Tetragonal AuZn2Al from first principles

This crystal was derived from CuZn2Al (I-4m2) by replacing Cu by Au.

How was it computed?
The geometry is from r2SCAN (our DFT code, 500 eV cutoff) under symmetry constraints. Values from the hybrid HSE06 (our DFT code) follow a separate relaxation.

Computing times, on virtual CPUs of a shared AMD EPYC server
Method | k-points | One run
r2SCAN (our DFT code) | 13×13×13 | 58 s on 1 CPU
r2SCAN+SOC (our DFT code) | 13×13×13 | 2.1 min on 1 CPU
TM (VASP) | 13×13×13 | not given
HSE06 (our DFT code) | 11×11×11 | 40 s on 8 CPUs
One run is the wall time to compute the 4-atom cell from scratch, at fixed geometry with those k-points, plus any analysis of its bands, orbitals and charges, which differs between methods.

A machine-learned potential finds that this structure, once disturbed, distorts and gains at least 41 meV per atom. The plasma energy is the unscreened one, from the bands' slopes on the Fermi surface, which was sampled on a fine grid of its own, and not on the k-mesh. It is not the plasmon's energy, which is shifted by transitions between bands. Among metals that have been measured, Drude fits to optical data mostly come within 10% of such values for simple and noble metals. They are up to about 40% lower for transition metals and their compounds, and lower still for strongly correlated ones. The mean over directions is a root mean square. Spin-orbit coupling can matter with Au: in tests on metals with 5d elements, it lowered the plasma energy by 5% typically and 17% at most. The product ρλ of resistivity and mean free path follows from the Fermi surface alone, which was sampled on a fine grid of its own, and not on the k-mesh. It assumes one mean free path λ for all electrons, and gives neither ρ nor λ by itself. The smaller it is, the less resistivity a thin film's or wire's surfaces add. As a guide to real films it is rough: among metals that have been measured, fits to resistivity against thickness match it for some, and are larger for most, at times tenfold. The mean over directions is a harmonic one. Spin-orbit coupling can matter with Au: in tests on W and Pt, it raised ρλ by 10 to 25%. HSE06 tends to make a metal's bands too wide and its moments too large, so a GGA is often nearer to measurement.

What does the calculation predict?
Formation energy (eV/atom): r2SCAN gives −0.106, HSE06 gives −0.111
Volume per atom (Å³): r2SCAN gives 15.28, HSE06 gives 15.72
Drude plasma energy (mean over directions), in eV: r2SCAN gives 9.11
Resistivity times mean free path, ρλ (mean over directions), in 10⁻¹⁶ Ω m²: r2SCAN gives 7.35

It has no band gap in r2SCAN. It has none in HSE06 either.

What is known of its stability?
At 0 K, HSE06 finds it unstable against strain.

Where are the atoms?
The crystal is tetragonal (I-4m2). Its primitive cell in extended XYZ format, in Å:
4
Lattice="-1.9806 1.9806 3.8959 1.9806 -1.9806 3.8959 1.9806 1.9806 -3.8959" pbc="T T T"
Al 0 1.981 1.948
Au 0 0 0
Zn 0 0 3.896
Zn 1.981 0 1.948